Relaxed structures: RhSn

Films of RhSn with (001) faces were cut to different thicknesses. Each has the bulk's composition, and bare surfaces. The in-plane lattice was held at the bulk's, and all atoms relaxed.

RhSn (P213), relaxed in PBEsol (GPAW):
{"group": "P2_13", "cell": {"a": 5.137}, "sites": [["Rh", "4a", 0.1453, 0.1453, 0.1453], ["Sn", "4a", 0.1597, 0.3403, 0.6597]]}

The (001) surface of RhSn (P213), 5.1 Å film, relaxed in PBEsol (GPAW):
8
Lattice="5.1367 0 0 0 5.1367 0 0 0 16.6385" pbc="T T F"
Sn 4.226 3.293 6.6
Rh 3.424 0.73 6.839
Sn 0.877 0.795 7.305
Rh 1.747 3.387 7.578
Rh 4.315 4.318 9.06
Sn 3.445 1.773 9.333
Rh 0.856 1.839 9.799
Sn 1.658 4.412 10.039

The (001) surface of RhSn (P213), 7.7 Å film, relaxed in PBEsol (GPAW):
12
Lattice="5.1367 0 0 0 5.1367 0 0 0 19.2037" pbc="T T F"
Sn 4.187 3.345 6.564
Rh 3.37 0.767 6.771
Sn 0.824 0.793 7.337
Rh 1.704 3.33 7.611
Rh 4.383 4.364 9.12
Sn 3.396 1.81 9.176
Sn 1.741 4.378 10.027
Rh 0.754 1.796 10.084
Rh 3.433 0.761 11.592
Sn 4.313 3.361 11.866
Rh 1.767 3.335 12.433
Sn 0.95 0.777 12.64

The (001) surface of RhSn (P213), 10.3 Å film, relaxed in PBEsol (GPAW):
16
Lattice="5.1367 0 0 0 5.1367 0 0 0 21.7689" pbc="T T F"
Sn 4.213 3.272 6.559
Rh 3.401 0.694 6.762
Sn 0.857 0.725 7.326
Rh 1.74 3.261 7.627
Rh 4.399 4.32 9.096
Sn 3.408 1.732 9.17
Rh 0.766 1.794 10.102
Sn 1.762 4.324 10.051
Rh 3.334 0.774 11.667
Sn 4.33 3.381 11.718
Sn 0.84 0.837 12.599
Rh 1.831 3.385 12.673
Rh 4.309 4.444 14.142
Sn 3.426 1.843 14.443
Rh 0.833 1.875 15.007
Sn 1.645 4.433 15.21
